Relaxed structures: SiSn

In SiSn, every Sn atom was replaced by Ga, Ge or Pt. Each began in the structure of SiSn, and the atoms and the lattice relaxed within its symmetry.

SiGa (I-4m2), unstable to distortion according to a learned potential, relaxed in PBEsol (VASP):
{"group": "I-4m2", "cell": {"a": 4.978, "c": 2.668}, "sites": [["Ga", "2c", 0, 0.5, 0.25], ["Si", "2a", 0, 0, 0]]}

SiPt (I-4m2), held on the lattice of SiSn, relaxed in PBEsol (VASP):
{"group": "I-4m2", "cell": {"a": 5.303, "c": 2.994}, "sites": [["Pt", "2c", 0, 0.5, 0.25], ["Si", "2a", 0, 0, 0]]}
